B5N2PAs2 (R3m)

This crystal was built from Al5N2PAs2 (R3m; itself made from AlAs by substitution) by replacing Al by B.

r2SCAN: meta-GGA DFT (our DFT code), gave the structure
PET-OMAD-S: machine-learned potential, relaxed for itself
HSEsol: hybrid DFT (our DFT code), relaxed for itself

Computing times, on virtual CPUs of a shared AMD EPYC server
Method | k-points | One run
r2SCAN (our DFT code) | 12×12×12 | 2.7 min on 1 CPU
r2SCAN (VASP) | 12×12×12 | not given
HSE06 (our DFT code) | 11×11×11 | 78 s on 12 CPUs
HSEsol (our DFT code) | 11×11×11 | 79 s on 12 CPUs
PET-OMAD-S | n/a | under 1 s on 1 CPU
One run is the wall time to compute the 10-atom cell from scratch, at fixed geometry with those k-points, plus any analysis of its bands, orbitals and charges, which differs between methods.

A machine-learned potential finds that this structure, once disturbed, distorts and gains at least 179 meV per atom. The formation energy's elemental references include orthorhombic P. HSEsol is HSE06's screened hybrid on PBEsol in place of PBE. The density of states is a broadened average over interpolated bands, and can be 20% or more from the value at the Fermi level itself.

Property | r2SCAN | PET-OMAD-S | HSEsol
Formation energy (eV/atom) | −0.062 | −0.097 | n/a
Volume per atom (Å³) | 10.16 | 10.03 | 9.89
Bulk modulus (GPa) | n/a | 184 | n/a
Density of states at E_F (states/eV per atom) | 0.03 | n/a | n/a

It has no band gap in r2SCAN.

At 0 K, PET-OMAD-S finds it unstable, with imaginary vibration in a supercell of 40 atoms (down to 68i cm⁻¹).

The crystal is trigonal (R3m). Its primitive cell in POSCAR format:
B5N2PAs2
1.0
-1.5374 2.6628 0
1.5374 2.6628 0
1.5374 -0.8876 -12.4098
N B P As
2 5 1 2
Direct
0.4842 0.7579 0.7264
0.7085 0.1458 0.5627
0.9966 0.0017 0.9948
0.1777 0.4111 0.7666
0.4029 0.7986 0.6043
0.6246 0.1877 0.4369
0.8034 0.5983 0.2051
0.1006 0.9497 0.1509
0.2877 0.3561 0.9316
0.9138 0.5431 0.3707